Computed properties of Sr3Zr2Se7 (I4/mmm)

This crystal was modelled from Sr3Ru2O7 (I4/mmm) by replacing O by Se, then replacing Ru by Zr.

We optimised the atoms and lattice with plane-wave r2SCAN in VASP, keeping the symmetry. For comparison we relaxed it with PBEsol (VASP), the machine-learned potential PET-OMat-S and GAM (VASP).

Computing times, on virtual CPUs of a shared Intel Xeon server
Method | k-points | One run
r2SCAN (VASP) | 7×7×7 | 3.1 min on 8 CPUs
PBEsol (VASP) | 7×7×7 | 2.5 min on 4 CPUs
GAM (VASP) | 7×7×7 | 2.4 min on 8 CPUs
PET-OMat-S | n/a | under 1 s on 1 CPU
One run is the wall time to compute the 12-atom cell from scratch, at fixed geometry with those k-points, plus any analysis of its bands, orbitals and charges, which differs between methods.

A machine-learned potential finds that this structure, once disturbed, distorts and gains at least 105 meV per atom. GAM is a nonseparable gradient functional of the Minnesota family, made for molecules, including those with transition metals. GAM typically makes a semiconductor's gap 0.7 eV too narrow. The density of states is a broadened average over interpolated bands, and can be 20% or more from the value at the Fermi level itself.

data_Sr3Zr2Se7
_symmetry_space_group_name_H-M 'I4/mmm'
_symmetry_Int_Tables_number 139
_cell_length_a 5.206
_cell_length_b 5.206
_cell_length_c 25.884
_cell_angle_alpha 90
_cell_angle_beta 90
_cell_angle_gamma 90
loop_
_atom_site_label
_atom_site_fract_x
_atom_site_fract_y
_atom_site_fract_z
Se1 0 0 0.5
Se2 0 0 0.295
Se3 0 0.5 0.0981
Sr1 0 0 0
Sr2 0 0 0.1782
Zr1 0 0 0.3952

At 0 K, PET-OMat-S finds it unstable, with imaginary vibration at the zone centre (down to 56i cm⁻¹).

Band gap (eV): r2SCAN gives 0.23, PBEsol gives 0.00, GAM gives 0.10
Formation energy (eV/atom): r2SCAN gives −1.819, PBEsol gives −1.553, PET-OMat-S gives −1.549, GAM gives −1.118
Volume per atom (Å³): r2SCAN gives 29.23, PBEsol gives 28.26, PET-OMat-S gives 29.46, GAM gives 30.40
Density of states within 0.4 eV of E_F (states/eV per atom): PBEsol gives 0.17